Relaxed structures: LaCoAl4

One point defect at a time was put into LaCoAl4: Al vacancy (next to 2 Co); Al-on-Co antisite. The perfect cell has 24 atoms. Its lattice was held, and the atoms relaxed.

A neutral Al vacancy (next to 2 Co) in LaCoAl4 (Pmma), 24-atom cell, relaxed in PBEsol (VASP):
{"group": "C2/m", "cell": {"a": 13.848, "b": 8.055, "c": 10.301, "beta": 132.23}, "sites": [["Al", "2d", 0, 0.5, 0.5], ["Al", "4i", 0.2484, 0, 0.999], ["Al", "8j", 0.0696, 0.2509, 0.9295], ["Al", "8j", 0.1118, 0.2443, 0.4314], ["Al", "8j", 0.1401, 0.2403, 0.7395], ["Co", "4i", 0.0279, 0, 0.7525], ["Co", "4i", 0.0328, 0.5, 0.7504], ["La", "4i", 0.1819, 0.5, 0.2518], ["La", "4i", 0.1834, 0, 0.2504]]}

A neutral Al-on-Co antisite in LaCoAl4 (Pmma), 24-atom cell, relaxed in PBEsol (VASP):
{"group": "Fmm2", "cell": {"a": 8.055, "b": 15.254, "c": 13.848}, "sites": [["Al", "4a", 0, 0, 0.516], ["Al", "8b", 0.25, 0.25, 0.1062], ["Al", "8c", 0, 0.1266, 0.1254], ["Al", "8c", 0, 0.127, 0.6332], ["Al", "8d", 0.2475, 0, 0.1457], ["Al", "16e", 0.2294, 0.092, 0.9712], ["Al", "16e", 0.2468, 0.1616, 0.7766], ["Co", "4a", 0, 0, 0.0374], ["Co", "8c", 0, 0.2467, 0.2199], ["La", "4a", 0, 0, 0.3076], ["La", "4a", 0, 0, 0.8127], ["La", "8c", 0, 0.2419, 0.437]]}
